Relaxed structures: CoIn2O4

One point defect at a time was put into CoIn2O4: Co vacancy; In vacancy. The perfect cell has 28 atoms. Its lattice was held, and the atoms relaxed.

CoIn2O4 (Fd-3m), spin-polarized, relaxed in r2SCAN:
{"group": "Fd-3m", "origin": 2, "cell": {"a": 8.934}, "sites": [["Co", "8a", 0.125, 0.125, 0.125], ["In", "16d", 0, 0, 0.5], ["O", "32e", 0.0061, 0.0061, 0.7439]]}

CoIn2O4 (Fd-3m), spin-polarized, relaxed in PBEsol:
{"group": "Fd-3m", "origin": 2, "cell": {"a": 8.909}, "sites": [["Co", "8b", 0.125, 0.125, 0.625], ["In", "16c", 0, 0, 0], ["O", "32e", 0.0047, 0.0047, 0.2453]]}

A neutral Co vacancy in CoIn2O4 (Fd-3m), 28-atom cell, spin-polarized, relaxed in r2SCAN:
{"group": "P-4m2", "cell": {"a": 6.317, "c": 8.934}, "sites": [["Co", "1b", 0.5, 0.5, 0], ["Co", "2g", 0, 0.5, 0.747], ["In", "4j", 0, 0.2503, 0.1237], ["In", "4k", 0.2464, 0.5, 0.3748], ["O", "4j", 0, 0.2449, 0.8829], ["O", "4j", 0, 0.2789, 0.351], ["O", "4k", 0.2543, 0.5, 0.1171], ["O", "4k", 0.2613, 0.5, 0.6223]]}

A neutral Co vacancy in CoIn2O4 (Fd-3m), 28-atom cell, spin-polarized, relaxed in PBEsol:
{"group": "P-4m2", "cell": {"a": 6.3, "c": 8.909}, "sites": [["Co", "1b", 0.5, 0.5, 0], ["Co", "2g", 0, 0.5, 0.7473], ["In", "4j", 0, 0.2511, 0.1242], ["In", "4k", 0.2458, 0.5, 0.3745], ["O", "4j", 0, 0.2475, 0.8814], ["O", "4j", 0, 0.2759, 0.3531], ["O", "4k", 0.2548, 0.5, 0.1186], ["O", "4k", 0.2586, 0.5, 0.6238]]}

A neutral In vacancy in CoIn2O4 (Fd-3m), 28-atom cell, spin-polarized, relaxed in r2SCAN:
{"group": "P2/m", "cell": {"a": 6.317, "b": 6.317, "c": 8.934, "beta": 90.0}, "sites": [["Co", "2m", 0.2522, 0, 0.6218], ["Co", "2n", 0.27, 0.5, 0.8865], ["In", "1d", 0.5, 0, 0], ["In", "1f", 0, 0.5, 0.5], ["In", "1h", 0.5, 0.5, 0.5], ["In", "4o", 0.2274, 0.2468, 0.2384], ["O", "2m", 0.0008, 0, 0.7339], ["O", "2m", 0.4759, 0, 0.2422], ["O", "2n", 0.0062, 0.5, 0.7464], ["O", "2n", 0.4777, 0.5, 0.2548], ["O", "4o", 0.2509, 0.2592, 0.4916], ["O", "4o", 0.2697, 0.2599, 0.9966]]}

A neutral In vacancy in CoIn2O4 (Fd-3m), 28-atom cell, spin-polarized, relaxed in PBEsol:
{"group": "P2/m", "cell": {"a": 6.3, "b": 6.3, "c": 8.909, "beta": 90.0}, "sites": [["Co", "2m", 0.2562, 0, 0.6226], ["Co", "2n", 0.2701, 0.5, 0.8809], ["In", "1d", 0.5, 0, 0], ["In", "1f", 0, 0.5, 0.5], ["In", "1h", 0.5, 0.5, 0.5], ["In", "4o", 0.2266, 0.2466, 0.2374], ["O", "2m", 0.0037, 0, 0.729], ["O", "2m", 0.4805, 0, 0.2474], ["O", "2n", 0.0103, 0.5, 0.7485], ["O", "2n", 0.4795, 0.5, 0.2536], ["O", "4o", 0.2511, 0.2577, 0.4927], ["O", "4o", 0.2694, 0.2603, 0.9975]]}
